Relaxed structures: NbN

Films of NbN with (10-10) faces were cut to different thicknesses. Each has the bulk's composition, and bare surfaces. The in-plane lattice was held at the bulk's, and all atoms relaxed.

The (10-10) surface of NbN (P63/mmc), 5.0 Å film, relaxed in r2SCAN (VASP):
8
Lattice="2.9263 0 0 0 5.8465 0 0 0 17.1927" pbc="T T F"
N 0 1.462 6.685
Nb 1.463 0.102 7.39
Nb 1.463 2.821 7.39
N 0 4.385 8.133
N 1.463 1.462 9.06
Nb 0 3.025 9.803
Nb 0 5.745 9.803
N 1.463 4.385 10.508

The (10-10) surface of NbN (P63/mmc), 5.0 Å film, relaxed in PBEsol (VASP):
8
Lattice="2.9048 0 0 0 5.8106 0 0 0 17.1927" pbc="T T F"
N 0 1.453 6.702
Nb 1.452 0.092 7.387
Nb 1.452 2.813 7.387
N 0 4.358 8.143
N 1.452 1.453 9.049
Nb 0 2.998 9.805
Nb 0 5.718 9.805
N 1.452 4.358 10.49

The (10-10) surface of NbN (P63/mmc), 7.5 Å film, relaxed in r2SCAN (VASP):
12
Lattice="2.9263 0 0 0 5.8465 0 0 0 19.7083" pbc="T T F"
N 0 1.462 6.707
Nb 1.463 0.084 7.355
Nb 1.463 2.839 7.355
N 0 4.385 8.115
N 1.463 1.462 8.995
Nb 0 0 9.854
Nb 0 2.923 9.854
N 1.463 4.385 10.713
N 0 1.462 11.594
Nb 1.463 3.008 12.353
Nb 1.463 5.762 12.353
N 0 4.385 13.001

The (10-10) surface of NbN (P63/mmc), 7.5 Å film, relaxed in PBEsol (VASP):
12
Lattice="2.9048 0 0 0 5.8106 0 0 0 19.7083" pbc="T T F"
N 0 1.453 6.728
Nb 1.452 0.077 7.366
Nb 1.452 2.828 7.366
N 0 4.358 8.139
N 1.452 1.453 9.001
Nb 0 0 9.854
Nb 0 2.905 9.854
N 1.452 4.358 10.707
N 0 1.453 11.569
Nb 1.452 2.983 12.342
Nb 1.452 5.733 12.342
N 0 4.358 12.98

The (10-10) surface of NbN (P63/mmc), 10.1 Å film, relaxed in r2SCAN (VASP):
16
Lattice="2.9263 0 0 0 5.8465 0 0 0 22.2239" pbc="T T F"
N 0 1.462 6.696
Nb 1.463 0.091 7.36
Nb 1.463 2.832 7.36
N 0 4.385 8.07
N 1.463 1.462 8.995
Nb 0 2.94 9.821
Nb 0 5.83 9.821
N 1.463 4.385 10.719
N 0 1.462 11.505
Nb 1.463 0.017 12.403
Nb 1.463 2.907 12.403
N 0 4.385 13.229
N 1.463 1.462 14.153
Nb 0 3.014 14.864
Nb 0 5.755 14.864
N 1.463 4.385 15.527

The (10-10) surface of NbN (P63/mmc), 10.1 Å film, relaxed in PBEsol (VASP):
16
Lattice="2.9048 0 0 0 5.8106 0 0 0 22.2239" pbc="T T F"
N 0 1.453 6.729
Nb 1.452 0.083 7.375
Nb 1.452 2.823 7.375
N 0 4.358 8.115
N 1.452 1.453 9.01
Nb 0 2.92 9.835
Nb 0 5.796 9.835
N 1.452 4.358 10.718
N 0 1.453 11.506
Nb 1.452 0.015 12.389
Nb 1.452 2.89 12.389
N 0 4.358 13.214
N 1.452 1.453 14.109
Nb 0 2.988 14.849
Nb 0 5.728 14.849
N 1.452 4.358 15.495
